Relaxed structures: Ti2Fe4SnC

In Ti2Fe4SnC, every Ti atom was replaced by Zr or Hf. Each began in the structure of Ti2Fe4SnC, and the atoms and the lattice relaxed within its symmetry.

Ti2Fe4SnC (P4/mmm), unstable to distortion according to a learned potential, relaxed in PBEsol (VASP):
{"group": "P4/mmm", "cell": {"a": 3.977, "c": 5.785}, "sites": [["C", "1b", 0, 0, 0.5], ["Fe", "4i", 0, 0.5, 0.2754], ["Sn", "1c", 0.5, 0.5, 0], ["Ti", "1a", 0, 0, 0], ["Ti", "1d", 0.5, 0.5, 0.5]]}

Ti2Fe4SnC (P4/mmm), unstable to distortion according to a learned potential, relaxed in PBE (CP2K):
{"group": "P4/mmm", "cell": {"a": 4.04, "c": 5.895}, "sites": [["C", "1b", 0, 0, 0.5], ["Fe", "4i", 0, 0.5, 0.2765], ["Sn", "1c", 0.5, 0.5, 0], ["Ti", "1a", 0, 0, 0], ["Ti", "1d", 0.5, 0.5, 0.5]]}

Hf2Fe4SnC (P4/mmm), unstable to distortion according to a learned potential, relaxed in PBEsol (VASP):
{"group": "P4/mmm", "cell": {"a": 4.143, "c": 5.917}, "sites": [["C", "1b", 0, 0, 0.5], ["Fe", "4i", 0, 0.5, 0.2688], ["Hf", "1a", 0, 0, 0], ["Hf", "1d", 0.5, 0.5, 0.5], ["Sn", "1c", 0.5, 0.5, 0]]}

Hf2Fe4SnC (P4/mmm), unstable to distortion according to a learned potential, relaxed in PBE (CP2K):
{"group": "P4/mmm", "cell": {"a": 4.208, "c": 6.017}, "sites": [["C", "1b", 0, 0, 0.5], ["Fe", "4i", 0, 0.5, 0.2695], ["Hf", "1a", 0, 0, 0], ["Hf", "1d", 0.5, 0.5, 0.5], ["Sn", "1c", 0.5, 0.5, 0]]}

Hf2Fe4SnC (P4/mmm), held on the lattice of Ti2Fe4SnC, relaxed in PBEsol (VASP):
{"group": "P4/mmm", "cell": {"a": 3.977, "c": 5.785}, "sites": [["C", "1b", 0, 0, 0.5], ["Fe", "4i", 0, 0.5, 0.2703], ["Hf", "1a", 0, 0, 0], ["Hf", "1d", 0.5, 0.5, 0.5], ["Sn", "1c", 0.5, 0.5, 0]]}

Hf2Fe4SnC (P4/mmm), held on the lattice of Ti2Fe4SnC, relaxed in PBE (CP2K):
{"group": "P4/mmm", "cell": {"a": 4.04, "c": 5.896}, "sites": [["C", "1b", 0, 0, 0.5], ["Fe", "4i", 0, 0.5, 0.2709], ["Hf", "1a", 0, 0, 0], ["Hf", "1d", 0.5, 0.5, 0.5], ["Sn", "1c", 0.5, 0.5, 0]]}
